Computed properties of Hg4Se3Te (Amm2)

Hg4Se3Te was modelled from Cd4S3Te (Amm2; itself made from CdS by substitution) by replacing Cd by Hg, then replacing S by Se.

The geometry is from r2SCAN (our DFT code, 500 eV cutoff) under symmetry constraints. Values from the hybrid HSE06 (our DFT code), PBEsol (our DFT code) and the machine-learned potential SevenNet-l3i5+D3(BJ) follow a separate relaxation.

Computing times, on virtual CPUs of a shared AMD EPYC server
Method | k-points | One run
r2SCAN (our DFT code) | 6×4×4 | 95 s on 1 CPU
r2SCAN (VASP) | 6×4×4 | not given
PBEsol (our DFT code) | 6×4×4 | 50 s on 1 CPU
r2SCAN+D3(BJ)-ATM (our DFT code) | 6×4×4 | 55 s on 1 CPU
HSE06 (our DFT code) | 4×2×2 | 1.7 min on 1 CPU
HSE12s (our DFT code) | 4×2×2 | 1.8 min on 1 CPU
SevenNet-l3i5+D3(BJ) | n/a | under 1 s on 1 CPU
One run is the wall time to compute the 8-atom cell from scratch, at fixed geometry with those k-points, plus any analysis of its bands, orbitals and charges, which differs between methods. Semilocal runs correct the energies, forces and stresses of HSE06 (our DFT code) and HSE12s (our DFT code) for a coarse k-mesh, and a single run's time leaves them out.

Property | Method and value
Formation energy (eV/atom) | r2SCAN gives −0.230, HSE06 gives −0.295, PBEsol gives −0.183, SevenNet-l3i5+D3(BJ) gives −0.150
Volume per atom (Å³) | r2SCAN gives 31.01, HSE06 gives 30.94, PBEsol gives 30.23, SevenNet-l3i5+D3(BJ) gives 31.06
Bulk modulus (GPa) | PBEsol gives 48
Shear modulus (GPa) | PBEsol gives 14
Debye temperature from elasticity (K) | PBEsol gives 141

It has no band gap in r2SCAN. It has none in HSE06 or HSE12s either. BEEF-vdW in the program VASP disagrees on the volume per atom, giving 33.52 Å³.

At 0 K, r2SCAN finds no imaginary vibration at the zone centre, though BEEF-vdW in the program VASP finds a vibration that is very soft or unstable.

Orthorhombic, Amm2 (No. 38), with a = 4.443 Å, b = 8.891 Å, c = 12.563 Å
Se 4d (0, 0.252, 0.3751), 2b (1/2, 0, 0.1252)
Hg 2a (0, 0, 0.0018), 2a (0, 0, 0.4901), 4e (1/2, 0.242, 0.2537)
Te 2b (1/2, 0, 0.6253)